Relaxed structures: YScN2

A uniaxial stress strained YScN2 along [010]. Positive strain is tensile. Indices refer to the conventional cell of the ordered crystal (C2/m). On the cubic axes of the simpler crystal in which Sc and Y aren't told apart, [010] is of the type <110>. The atoms and the rest of the lattice relaxed, so that the only stress is the imposed one.

YScN2 (C2/m), -1.5% uniaxial strain along [010], relaxed in r2SCAN (VASP):
{"group": "C2/m", "cell": {"a": 5.789, "b": 9.868, "c": 5.772, "beta": 109.15}, "sites": [["N", "4i", 0.2306, 0, 0.7452], ["N", "8j", 0.2424, 0.1663, 0.2545], ["Sc", "2a", 0, 0, 0], ["Sc", "4h", 0, 0.1634, 0.5], ["Y", "2d", 0, 0.5, 0.5], ["Y", "4g", 0, 0.3319, 0]]}

YScN2 (C2/m), -1.5% uniaxial strain along [010], relaxed in PBEsol (VASP):
{"group": "C2/m", "cell": {"a": 5.74, "b": 9.785, "c": 5.725, "beta": 109.11}, "sites": [["N", "4i", 0.2305, 0, 0.7449], ["N", "8j", 0.2424, 0.1664, 0.2547], ["Sc", "2a", 0, 0, 0], ["Sc", "4h", 0, 0.1638, 0.5], ["Y", "2d", 0, 0.5, 0.5], ["Y", "4g", 0, 0.3322, 0]]}

YScN2 (C2/m), -3% uniaxial strain along [010], relaxed in r2SCAN (VASP):
{"group": "C2/m", "cell": {"a": 5.807, "b": 9.718, "c": 5.79, "beta": 109.16}, "sites": [["N", "4i", 0.2299, 0, 0.7444], ["N", "8j", 0.2426, 0.1664, 0.2542], ["Sc", "2a", 0, 0, 0], ["Sc", "4h", 0, 0.1635, 0.5], ["Y", "2d", 0, 0.5, 0.5], ["Y", "4g", 0, 0.332, 0]]}

YScN2 (C2/m), -3% uniaxial strain along [010], relaxed in PBEsol (VASP):
{"group": "C2/m", "cell": {"a": 5.758, "b": 9.636, "c": 5.742, "beta": 109.08}, "sites": [["N", "4i", 0.2299, 0, 0.7441], ["N", "8j", 0.2426, 0.1664, 0.2543], ["Sc", "2a", 0, 0, 0], ["Sc", "4h", 0, 0.1639, 0.5], ["Y", "2d", 0, 0.5, 0.5], ["Y", "4g", 0, 0.3323, 0]]}

YScN2 (C2/m), -4.5% uniaxial strain along [010], relaxed in r2SCAN (VASP):
{"group": "C2/m", "cell": {"a": 5.824, "b": 9.568, "c": 5.808, "beta": 109.13}, "sites": [["N", "4i", 0.2293, 0, 0.7437], ["N", "8j", 0.2428, 0.1664, 0.2539], ["Sc", "2a", 0, 0, 0], ["Sc", "4h", 0, 0.1636, 0.5], ["Y", "2d", 0, 0.5, 0.5], ["Y", "4g", 0, 0.3322, 0]]}

YScN2 (C2/m), -4.5% uniaxial strain along [010], relaxed in PBEsol (VASP):
{"group": "C2/m", "cell": {"a": 5.775, "b": 9.487, "c": 5.759, "beta": 109.0}, "sites": [["N", "4i", 0.2293, 0, 0.7434], ["N", "8j", 0.2428, 0.1665, 0.254], ["Sc", "2a", 0, 0, 0], ["Sc", "4h", 0, 0.164, 0.5], ["Y", "2d", 0, 0.5, 0.5], ["Y", "4g", 0, 0.3325, 0]]}

YScN2 (C2/m), -4.5% uniaxial strain along [010], other dimensions held, relaxed in r2SCAN (VASP):
{"group": "C2/m", "cell": {"a": 5.772, "b": 9.568, "c": 5.755, "beta": 109.11}, "sites": [["N", "4i", 0.2294, 0, 0.7442], ["N", "8j", 0.2427, 0.1665, 0.2544], ["Sc", "2a", 0, 0, 0], ["Sc", "4h", 0, 0.164, 0.5], ["Y", "2d", 0, 0.5, 0.5], ["Y", "4g", 0, 0.3324, 0]]}

YScN2 (C2/m), -4.5% uniaxial strain along [010], other dimensions held, relaxed in PBEsol (VASP):
{"group": "C2/m", "cell": {"a": 5.723, "b": 9.487, "c": 5.708, "beta": 109.12}, "sites": [["N", "4i", 0.2293, 0, 0.7438], ["N", "8j", 0.2427, 0.1665, 0.2544], ["Sc", "2a", 0, 0, 0], ["Sc", "4h", 0, 0.1644, 0.5], ["Y", "2d", 0, 0.5, 0.5], ["Y", "4g", 0, 0.3327, 0]]}
